Relaxed structures: WMoSe3Te

One point defect at a time was put into WMoSe3Te: Se vacancy (site 1 of 3); Se-on-W antisite; Te-on-W antisite. The perfect cell has 48 atoms. Its lattice was held, and the atoms relaxed.

WMoSe3Te (P-6m2), relaxed in r2SCAN+rVV10:
{"group": "P-6m2", "cell": {"a": 3.356, "c": 26.843}, "sites": [["Mo", "1c", "1/3", "2/3", 0], ["Mo", "1d", "1/3", "2/3", 0.5], ["Se", "2g", 0, 0, 0.0611], ["Se", "2h", "1/3", "2/3", 0.1813], ["Se", "2h", "1/3", "2/3", 0.3039], ["Te", "2g", 0, 0, 0.4304], ["W", "2g", 0, 0, 0.2426]]}

WMoSe3Te (P-6m2), relaxed in rVV10:
{"group": "P-6m2", "cell": {"a": 3.41, "c": 26.91}, "sites": [["Mo", "1c", "1/3", "2/3", 0], ["Mo", "1d", "1/3", "2/3", 0.5], ["Se", "2g", 0, 0, 0.062], ["Se", "2h", "1/3", "2/3", 0.1801], ["Se", "2h", "1/3", "2/3", 0.3047], ["Te", "2g", 0, 0, 0.4295], ["W", "2g", 0, 0, 0.2424]]}

A neutral Se vacancy (site 1 of 3) in WMoSe3Te (P-6m2), 48-atom cell, relaxed in r2SCAN+rVV10:
{"group": "P3m1", "cell": {"a": 6.712, "c": 26.843}, "sites": [["Mo", "1c", "2/3", "1/3", 0.0006], ["Mo", "1c", "2/3", "1/3", 0.4997], ["Mo", "3d", 0.1637, 0.3273, 0.0006], ["Mo", "3d", 0.1667, 0.3333, 0.4997], ["Se", "1a", 0, 0, 0.9401], ["Se", "1c", "2/3", "1/3", 0.1807], ["Se", "1c", "2/3", "1/3", 0.3033], ["Se", "1c", "2/3", "1/3", 0.6962], ["Se", "1c", "2/3", "1/3", 0.8189], ["Se", "3d", 0.0058, 0.5029, 0.9399], ["Se", "3d", 0.1664, 0.3328, 0.1807], ["Se", "3d", 0.1666, 0.3332, 0.8189], ["Se", "3d", 0.1667, 0.3334, 0.6962], ["Se", "3d", 0.1668, 0.3335, 0.3034], ["Se", "3d", 0.501, 0.0019, 0.0615], ["Te", "1a", 0, 0, 0.4302], ["Te", "1a", 0, 0, 0.5693], ["Te", "3d", 0, 0.5, 0.5693], ["Te", "3d", 0.5, 0, 0.4302], ["W", "1a", 0, 0, 0.2421], ["W", "1a", 0, 0, 0.7575], ["W", "3d", 0, 0.5, 0.2419], ["W", "3d", 0, 0.5, 0.7575]]}

A neutral Se vacancy (site 1 of 3) in WMoSe3Te (P-6m2), 48-atom cell, relaxed in rVV10:
{"group": "P3m1", "cell": {"a": 6.82, "c": 26.91}, "sites": [["Mo", "1c", "2/3", "1/3", 0.0007], ["Mo", "1c", "2/3", "1/3", 0.4997], ["Mo", "3d", 0.1634, 0.3268, 0.0008], ["Mo", "3d", 0.1667, 0.3333, 0.4997], ["Se", "1a", 0, 0, 0.9393], ["Se", "1c", "2/3", "1/3", 0.1794], ["Se", "1c", "2/3", "1/3", 0.3039], ["Se", "1c", "2/3", "1/3", 0.6955], ["Se", "1c", "2/3", "1/3", 0.8201], ["Se", "3d", 0.0055, 0.5027, 0.9392], ["Se", "3d", 0.1664, 0.3327, 0.1794], ["Se", "3d", 0.1666, 0.3332, 0.8201], ["Se", "3d", 0.1667, 0.3334, 0.6955], ["Se", "3d", 0.1668, 0.3335, 0.304], ["Se", "3d", 0.5009, 0.0018, 0.0625], ["Te", "1a", 0, 0, 0.4291], ["Te", "1a", 0, 0, 0.5703], ["Te", "3d", 0, 0.5, 0.5703], ["Te", "3d", 0.5, 0, 0.4291], ["W", "1a", 0, 0, 0.2418], ["W", "1a", 0, 0, 0.7578], ["W", "3d", 0, 0.5, 0.7578], ["W", "3d", 0.0001, 0.5, 0.2417]]}

A neutral Se-on-W antisite in WMoSe3Te (P-6m2), 48-atom cell, relaxed in r2SCAN+rVV10:
48
Lattice="6.7119 0 0 -3.356 5.8127 0 0 0 26.8434" pbc="T T T"
Mo -0.004 1.954 0.02
Mo 3.352 1.955 0.02
Mo -1.683 4.859 0.02
Mo 1.674 4.859 0.02
Se -0.004 0.016 1.659
Se 3.352 0.016 1.659
Se -1.682 2.922 1.662
Se 1.673 2.922 1.662
Se -1.545 4.845 4.804
Se 1.536 4.845 4.804
Se -0.004 1.955 4.884
Se 3.352 1.973 4.909
W 3.352 0.028 6.527
W -1.583 2.941 6.528
W 1.574 2.941 6.528
Se 3.352 5.022 6.517
Se 3.352 1.974 8.145
Se -0.004 1.954 8.172
Se -1.55 4.849 8.245
Se 1.542 4.849 8.245
Te -0.004 0.023 11.537
Te 3.352 0.024 11.539
Te -1.683 2.929 11.533
Te 1.674 2.929 11.533
Mo -0.004 1.962 13.402
Mo 3.352 1.963 13.404
Mo -1.683 4.865 13.404
Mo 1.674 4.865 13.404
Te -0.004 0.023 15.271
Te 3.352 0.023 15.271
Te -1.682 2.929 15.272
Te 1.673 2.929 15.272
Se -0.004 1.956 18.685
Se 3.352 1.956 18.685
Se -1.682 4.862 18.685
Se 1.674 4.862 18.685
W -0.004 0.018 20.332
W 3.352 0.018 20.332
W -1.682 2.925 20.332
W 1.674 2.925 20.332
Se -0.004 1.956 21.978
Se 3.352 1.956 21.978
Se -1.682 4.862 21.978
Se 1.674 4.862 21.978
Se -0.004 0.016 25.222
Se 3.352 0.016 25.223
Se -1.682 2.922 25.222
Se 1.674 2.922 25.222

A neutral Se-on-W antisite in WMoSe3Te (P-6m2), 48-atom cell, relaxed in rVV10:
48
Lattice="6.8202 0 0 -3.4101 5.9064 0 0 0 26.9099" pbc="T T T"
Mo -0.004 1.984 0.012
Mo 3.406 1.987 0.01
Mo -1.71 4.935 0.011
Mo 1.701 4.935 0.011
Se -0.004 0.015 1.68
Se 3.406 0.017 1.677
Se -1.709 2.967 1.682
Se 1.7 2.967 1.682
Se -1.557 4.924 4.77
Se 1.548 4.924 4.77
Se -0.004 1.981 4.863
Se 3.406 2.015 4.888
W 3.406 0.041 6.535
W -1.601 2.993 6.536
W 1.593 2.993 6.536
Se 3.406 5.092 6.521
Se -0.004 1.982 8.212
Se 3.406 2.017 8.183
Se -1.565 4.931 8.293
Se 1.556 4.931 8.293
Te -0.004 0.023 11.549
Te -1.71 2.976 11.545
Te 1.701 2.976 11.545
Te 3.406 0.025 11.553
Mo -0.004 1.993 13.445
Mo 3.406 1.996 13.448
Mo -1.71 4.943 13.447
Mo 1.701 4.943 13.447
Te -0.004 0.023 15.345
Te 3.406 0.023 15.344
Te -1.708 2.976 15.346
Te 1.7 2.976 15.346
Se -0.004 1.986 18.712
Se 3.406 1.986 18.712
Se -1.71 4.939 18.712
Se 1.701 4.939 18.712
W -0.004 0.017 20.389
W 3.406 0.017 20.389
W -1.71 2.971 20.389
W 1.701 2.971 20.389
Se -0.004 1.986 22.065
Se 3.406 1.986 22.065
Se -1.709 4.939 22.065
Se 1.701 4.939 22.065
Se -0.004 0.015 25.252
Se 3.406 0.015 25.253
Se -1.709 2.968 25.251
Se 1.7 2.968 25.251

A neutral Te-on-W antisite in WMoSe3Te (P-6m2), 48-atom cell, spin-polarized, relaxed in r2SCAN+rVV10:
48
Lattice="6.7119 0 0 -3.356 5.8127 0 0 0 26.8434" pbc="T T T"
Se 3.35 0.002 1.621
Se 6.704 0 1.621
Se 1.673 2.906 1.621
Se 5.023 2.905 1.616
Se -0.035 2.111 4.722
Se -1.549 4.734 4.722
Se 3.352 1.94 4.911
Se 1.626 4.818 4.87
Te 0.335 0.198 6.505
W -1.639 2.933 6.515
W 1.609 2.918 6.515
W -0.028 5.753 6.515
Se 3.352 1.94 8.119
Se 1.629 4.82 8.158
Se -0.036 2.105 8.304
Se -1.554 4.736 8.304
Te 3.346 0 11.565
Te 1.669 2.904 11.565
Te 5.02 2.903 11.574
Te 3.345 5.811 11.566
Mo -0.009 1.935 13.434
Mo 3.342 1.934 13.438
Mo -1.688 4.844 13.434
Mo 1.666 4.842 13.434
Te 1.666 2.905 15.304
Te 5.023 2.905 15.301
Te -0.011 5.809 15.304
Te 3.345 5.811 15.302
Se -0.01 1.936 18.681
Se 3.346 1.936 18.681
Se -1.688 4.843 18.681
Se 1.668 4.843 18.681
W 1.668 2.905 20.327
W 5.024 2.905 20.327
W -0.01 5.811 20.327
W 3.346 5.811 20.327
Se -0.01 1.936 21.972
Se 3.346 1.936 21.973
Se -1.688 4.843 21.972
Se 1.668 4.843 21.972
Se 6.705 0 25.184
Se 1.669 2.907 25.182
Se 5.027 2.907 25.182
Se -0.007 5.811 25.182
Mo -0.007 1.938 26.824
Mo 3.347 1.937 26.819
Mo -1.685 4.845 26.824
Mo 1.67 4.844 26.824

A neutral Te-on-W antisite in WMoSe3Te (P-6m2), 48-atom cell, spin-polarized, relaxed in rVV10 (doubtful):
48
Lattice="6.8202 0 0 -3.4101 5.9064 0 0 0 26.9099" pbc="T T T"
Se 5.102 2.95 1.646
Se 3.403 0.002 1.652
Se 6.812 0 1.653
Se 1.699 2.953 1.652
Se -0.037 2.159 4.709
Se -1.562 4.802 4.709
Se 1.667 4.904 4.834
Se 3.391 1.962 4.886
Te 0.345 0.204 6.511
W -1.699 2.961 6.523
W 1.644 2.996 6.523
W 0.002 5.839 6.523
Se 3.391 1.962 8.16
Se 1.67 4.907 8.211
Se -0.037 2.153 8.332
Se -1.568 4.804 8.332
Te 3.399 0 11.566
Te 5.098 2.948 11.576
Te 1.695 2.95 11.566
Te 3.398 5.904 11.565
Mo -0.01 1.965 13.466
Mo 3.393 1.964 13.47
Mo -1.717 4.922 13.466
Mo 1.694 4.92 13.465
Te 1.691 2.952 15.366
Te 5.103 2.951 15.363
Te -0.012 5.902 15.366
Te 3.398 5.904 15.366
Se -0.01 1.967 18.708
Se 3.4 1.967 18.708
Se -1.715 4.92 18.708
Se 1.695 4.921 18.708
W 1.695 2.952 20.384
W 5.105 2.952 20.384
W -0.01 5.905 20.384
W 3.4 5.905 20.384
Se -0.01 1.967 22.06
Se 3.4 1.967 22.06
Se -1.715 4.921 22.06
Se 1.695 4.921 22.06
Se 6.812 0 25.225
Se 1.695 2.954 25.223
Se 5.107 2.953 25.224
Se -0.008 5.904 25.223
Mo -0.008 1.969 26.894
Mo 3.4 1.967 26.888
Mo -1.713 4.922 26.894
Mo 1.696 4.922 26.894
